K2Mn3Ge5O14 (P-1)

The starting structure is that of K2Cu3Ge5O14 (P-1), with Cu replaced by Mn.

Method
VASP relaxed the atoms and the lattice in PBE+U, with PBE PAW potentials (O, K_sv, Mn_pv, Ge_d), a 520 eV cutoff, Gaussian smearing of 0.05 eV, U = 3.9 eV on Mn d and 4×3×3 k-points along the computed cell's own vectors. r2SCAN was run once at that geometry, with no U, from the same starting spins. The spins are collinear and spin–orbit coupling is left out, so no moment has an orbital part. An atom's moment is the part within a sphere round it, so the atoms' moments needn't add up to the cell's. In a test, such moments on V to Ni lay typically 0.2 to 0.4 μB from measured ordered moments. In a test, a search of spin orders like the one below ended with antiparallel spins for three in four known antiferromagnets, and with parallel ones for seven in eight ferromagnets.

Computing times, on virtual CPUs of a shared server
Method | k-points | Work | Runs | Total CPU time
PBE+U (VASP) | 4×3×3 | 1 cell of 24 atoms, relaxed | 11 | 7.7 h
r2SCAN (VASP) | 4×3×3 | 1 cell of 24 atoms, fixed geometry | 1 | 83 min
A total includes any relaxation, mostly from another method's geometry, and further runs for band edges, spin states, other properties or references, whose cells and meshes can differ.

The PBE+U formation energy is against the pure elements, each relaxed by the same method but with no U on Mn. It includes the fitted corrections of Wang et al. (2021) that the Materials Project uses: −0.687 eV for each O and −1.668 eV for each Mn. In a test on known compounds, such values lay typically 0.05 eV per atom from measured enthalpies, and over 0.18 in one case of ten. It doesn't show whether the crystal is stable against other compounds.

Structure
The crystal is triclinic (P-1). Its 24-atom cell in JSON:
{"lattice_angstrom": [[6.2555, -0.3404, -0.1175], [0.9381, 7.1786, -0.2136], [2.3844, 0.4585, 7.7165]], "species": ["O", "O", "O", "O", "O", "O", "O", "O", "O", "O", "O", "O", "O", "O", "K", "K", "Mn", "Mn", "Mn", "Ge", "Ge", "Ge", "Ge", "Ge"], "fractional": [[0.9098, 0.2534, 0.4579], [0.4316, 0.8237, 0.2157], [0.2518, 0.4908, 0.2512], [0.2164, 0.1567, 0.122], [0.6136, 0.8326, 0.5662], [0.0512, 0.2032, 0.7784], [0.3864, 0.1674, 0.4338], [0.0902, 0.7466, 0.5421], [0.9488, 0.7968, 0.2216], [0.7836, 0.8433, 0.878], [0.5684, 0.1763, 0.7843], [0.7482, 0.5092, 0.7488], [0.677, 0.1176, 0.0961], [0.323, 0.8824, 0.9039], [0.7126, 0.491, 0.1549], [0.2874, 0.509, 0.8451], [0.3497, 0.0386, 0.6724], [0.0, 0.0, 0.0], [0.6503, 0.9614, 0.3276], [0.1698, 0.7265, 0.3086], [0.8302, 0.2735, 0.6914], [0.8039, 0.7453, 0.6779], [0.1961, 0.2547, 0.3221], [0.5, 0.0, 0.0]]}

Spin moments in μB, in the same order of atoms:
PBE+U: 0.01 0.02 0.00 −0.01 0.03 0.00 0.03 0.01 0.00 −0.01 0.02 0.00 0.00 0.00 0.00 0.00 4.58 −4.59 4.58 0.01 0.01 0.01 0.01 0.00
r2SCAN: 0.01 0.03 0.00 −0.02 0.05 0.01 0.05 0.01 0.01 −0.02 0.03 0.00 0.00 0.00 0.00 0.00 4.49 −4.50 4.49 0.01 0.01 0.01 0.01 0.00

Results
Property | Method and value
Net spin moment of the 24-atom cell | PBE+U gives 5.00 μB, r2SCAN gives 4.99 μB
Formation energy | PBE+U gives −2.112 eV/atom
Volume | PBE+U gives 14.66 Å³ per atom

In PBE+U the state given has antiparallel spins that don't cancel, and a gap at the computed k-points. Its spins started with sizes of 5 μB on Mn. The crystal was first relaxed from a start with parallel spins, and two other patterns of signs were then tried at that geometry. The lower lay 20 meV per atom of Mn below the first state, so it was relaxed in its turn and is the one given. The first had parallel spins, with a net moment of 15.00 μB for this cell. An order that wasn't tried may lie lower. The relaxation kept the symmetry of the atoms and their starting spins. Any distortions of under 0.02 Å were then averaged out.